MgHg4Se2Te3 (I-4m2)

This crystal was derived from MgCd4Se2Te3 (I-4m2; itself made from CdTe by substitution) by replacing Cd by Hg.

Quantum ESPRESSO relaxed the cell in PBEsol, with GBRV 1.5 ultrasoft PBEsol pseudopotentials, cutoffs of 45 Ry for the orbitals and 360 Ry for the density, and Gaussian smearing of 0.02 eV. A copy was also relaxed with the machine-learned potential PET-MAD-S 1.6.

Computing times, on virtual CPUs of a shared server
Method | k-points | One run
PBEsol (Quantum ESPRESSO) | 6×6×6 | 2.5 min on 8 CPUs
PET-MAD-S 1.6 | n/a | under 1 s on 1 CPU
One run is the wall time to compute the 10-atom cell from scratch, at fixed geometry with those k-points, plus any analysis of its bands, orbitals and charges, which differs between methods.

{"space_group": "I-4m2 (No. 119)", "abc_angstrom": [4.513, 4.513, 31.122], "angles": [90, 90, 90], "sites": [["Mg", "2a", 0, 0, 0], ["Se", "4f", 0.5, 0, 0.0414], ["Hg", "4e", 0, 0, 0.196], ["Hg", "4e", 0, 0, 0.4116], ["Te", "4f", 0, 0.5, 0.1422], ["Te", "2d", 0.5, 0, 0.25]]}

Mg has 4 Se at 2.60 Å.

At 0 K, PET-MAD-S 1.6 finds no imaginary vibration in a supercell of 40 atoms.

Property | Method and value
Formation energy (eV/atom) | PBEsol gives −0.337, PET-MAD-S 1.6 gives −0.456
Volume per atom (Å³) | PBEsol gives 31.69, PET-MAD-S 1.6 gives 32.37
Bulk modulus (GPa) | PET-MAD-S 1.6 gives 42

It has no band gap in PBEsol. Local-orbital RPBE in the program SIESTA disagrees on the volume per atom, giving 34.70 Å³.